Relaxed structures: WV3O8

The amount of N in WV3O8 was varied, by putting it in place of one O atom (site 5 of 6) in cells of 24 and 12 atoms. In each cell the atoms and the lattice relaxed.

WV3O8 (Pmm2), spin-polarized, relaxed in PBEsol (VASP):
{"group": "Pmm2", "cell": {"a": 3.853, "b": 5.9, "c": 8.694}, "sites": [["O", "1a", 0, 0, 0.9111], ["O", "1b", 0, 0.5, 0.591], ["O", "1c", 0.5, 0, 0.0833], ["O", "1d", 0.5, 0.5, 0.418], ["O", "2g", 0, 0.2504, 0.2544], ["O", "2h", 0.5, 0.2495, 0.7452], ["V", "1b", 0, 0.5, 0.3787], ["V", "1c", 0.5, 0, 0.8536], ["V", "1d", 0.5, 0.5, 0.6321], ["W", "1a", 0, 0, 0.133]]}

N substituting for O (site 5 of 6) in WV3O8 (Pmm2), 6.25% N, spin-polarized, relaxed in r2SCAN (VASP):
{"group": "Fmm2", "cell": {"a": 7.791, "b": 12.166, "c": 16.865}, "sites": [["N", "4a", 0, 0, 0.2064], ["O", "4a", 0, 0, 0.71], ["O", "8b", 0.25, 0.25, 0.4548], ["O", "8c", 0, 0.125, 0.8722], ["O", "8c", 0, 0.1267, 0.3712], ["O", "8c", 0, 0.2486, 0.0425], ["O", "8d", 0.2493, 0, 0.7988], ["O", "16e", 0.2469, 0.1254, 0.6261], ["V", "4a", 0, 0, 0.3164], ["V", "4a", 0, 0, 0.8175], ["V", "8c", 0, 0.2499, 0.9246], ["V", "8d", 0.2406, 0, 0.19], ["W", "8b", 0.25, 0.25, 0.0686]]}

N substituting for O (site 5 of 6) in WV3O8 (Pmm2), 6.25% N, spin-polarized, relaxed in PBEsol (VASP):
{"group": "Fmm2", "cell": {"a": 7.739, "b": 11.927, "c": 16.996}, "sites": [["N", "4a", 0, 0, 0.2034], ["O", "4a", 0, 0, 0.7091], ["O", "8b", 0.25, 0.25, 0.4546], ["O", "8c", 0, 0.1256, 0.8717], ["O", "8c", 0, 0.1276, 0.3702], ["O", "8c", 0, 0.2493, 0.0431], ["O", "8d", 0.2496, 0, 0.798], ["O", "16e", 0.2495, 0.1251, 0.6283], ["V", "4a", 0, 0, 0.3144], ["V", "4a", 0, 0, 0.8156], ["V", "8c", 0, 0.2499, 0.4258], ["V", "8d", 0.239, 0, 0.1908], ["W", "8b", 0.25, 0.25, 0.0677]]}

N substituting for O (site 5 of 6) in WV3O8 (Pmm2), 12.5% N, spin-polarized, relaxed in r2SCAN (VASP):
12
Lattice="0 -3.9022 0 -6.1228 0 0 0 0 -8.2949" pbc="T T T"
O 0 0 -7.535
V 0 -1.951 -7.024
O -4.622 -1.951 -6.131
O -1.501 -1.951 -6.131
V -3.061 -1.951 -5.233
O -3.061 0 -5.01
N -3.061 -1.951 -3.447
V -3.061 0 -3.171
O -4.599 0 -2.107
O -1.524 0 -2.107
W 0 0 -1.151
O 0 -1.951 -0.722

N substituting for O (site 5 of 6) in WV3O8 (Pmm2), 12.5% N, spin-polarized, relaxed in PBEsol (VASP) (doubtful):
12
Lattice="0 -3.8792 0 -6.2156 0 0 0 0 -7.782" pbc="T T T"
O 0 0 -6.999
V 0 -1.94 -6.523
O -4.768 -1.94 -5.609
O -1.448 -1.94 -5.609
O -3.108 0 -4.863
V -3.108 -1.94 -4.834
V -3.108 0 -3.057
N -3.108 -1.94 -3.05
O -4.717 0 -2.132
O -1.499 0 -2.132
W 0 0 -1.137
O 0 -1.94 -0.747
